Relaxed structures: UPTe

Films of UPTe with (100) faces were cut to different thicknesses. Each has the bulk's composition, and bare surfaces. The in-plane lattice was held at the bulk's, and all atoms relaxed.

The (100) surface of UPTe (I4/mmm), 4.0 Å film, spin-polarized, relaxed in PBEsol:
12
Lattice="16.5003 0 0 0 4.0139 0 0 0 15.007" pbc="T T F"
P 0 0 5.551
Te 3.967 2.007 5.732
Te 12.533 2.007 5.732
P 0 2.007 6.898
U 2.14 0 7.064
U 14.36 0 7.064
U 6.11 2.007 7.943
U 10.391 2.007 7.943
P 8.25 0 8.109
Te 4.283 0 9.274
Te 12.217 0 9.274
P 8.25 2.007 9.455

The (100) surface of UPTe (I4/mmm), 6.0 Å film, spin-polarized, relaxed in PBEsol:
18
Lattice="16.5003 0 0 0 4.0139 0 0 0 17.0139" pbc="T T F"
P 8.25 0 5.755
Te 3.288 2.007 6.46
U 6.522 2.007 6.526
U 9.978 2.007 6.526
Te 13.213 2.007 6.46
P 0 0 6.897
U 2.12 0 8.507
Te 5.411 0 8.507
Te 11.089 0 8.507
U 14.381 0 8.507
P 0 2.007 8.507
P 8.25 2.007 8.507
P 0 0 10.117
U 6.522 2.007 10.488
U 9.978 2.007 10.488
Te 3.288 2.007 10.554
Te 13.213 2.007 10.554
P 8.25 0 11.259

The (100) surface of UPTe (I4/mmm), 8.0 Å film, spin-polarized, relaxed in PBEsol:
24
Lattice="16.5003 0 0 0 4.0139 0 0 0 19.0209" pbc="T T F"
P 8.25 0 5.982
P 0 0 6.138
Te 3.914 2.007 6.307
Te 12.586 2.007 6.307
U 7.02 2.007 7.221
U 9.48 2.007 7.221
P 0 2.007 7.5
U 2.117 0 7.805
U 14.384 0 7.805
Te 5.415 0 8.93
Te 11.086 0 8.93
P 0 0 9.498
P 8.25 2.007 9.523
Te 2.835 2.007 10.091
Te 13.665 2.007 10.091
U 6.134 2.007 11.216
U 10.367 2.007 11.216
P 8.25 0 11.521
U 1.23 0 11.8
U 15.27 0 11.8
Te 4.336 0 12.713
Te 12.164 0 12.713
P 8.25 2.007 12.883
P 0 2.007 13.039
